Crystal record: Sr2CoAg (P4/mmm)

This crystal was derived from Ca2CoAg (P4/mmm; itself made from TmPd by substitution) by replacing Ca by Sr.

VASP relaxed the cell in PBEsol, with PBE PAW potentials (Co, Sr_sv, Ag), a 500 eV cutoff, Gaussian smearing of 0.1 eV. That geometry also served for r2SCAN (VASP). A copy was also relaxed with the machine-learned potential PET-OMat-S.

Computing times, on virtual CPUs of a shared server
Method | k-points | One run
PBEsol (VASP) | 11×11×5 | 97 s on 12 CPUs
r2SCAN (VASP) | 11×11×5 | 39 min on 2 CPUs
PET-OMat-S | n/a | under 1 s on 1 CPU
One run is the wall time to compute the 4-atom cell from scratch, at fixed geometry with those k-points, plus any analysis of its bands, orbitals and charges, which differs between methods.

The density of states is a broadened average over interpolated bands, and can be 20% or more from the value at the Fermi level itself. The Fermi velocity is from interpolated bands, which at times puts it 10 to 20% too low. The spins were started parallel, and another order may lie lower.

The crystal is tetragonal (P4/mmm). Its primitive cell in extended XYZ format, in Å:
4
Lattice="-3.6504 0 0 0 -3.6504 0 0 0 7.588" pbc="T T T"
Sr -1.825 -1.825 2.057
Sr -1.825 -1.825 5.531
Co 0 0 3.794
Ag 0 0 0

Property | Method and value
Formation energy (eV/atom) | PBEsol gives 0.259, PET-OMat-S gives 0.192
Spin moment per atom (μB) | PBEsol gives 0.17, r2SCAN gives 0.19
Volume per atom (Å³) | PBEsol gives 25.28, PET-OMat-S gives 27.33
Bulk modulus (GPa) | PET-OMat-S gives 27
Density of states at E_F (states/eV per atom) | PBEsol gives 1.18, r2SCAN gives 0.64
Mean Fermi velocity (10⁵ m/s) | PBEsol gives 2.2, r2SCAN gives 3.5

It has no band gap in PBEsol, and the states at the Fermi level are mainly Co d.

At 0 K, PET-OMat-S finds no imaginary vibration in a supercell of 16 atoms. In PBEsol it is unstable against its elements.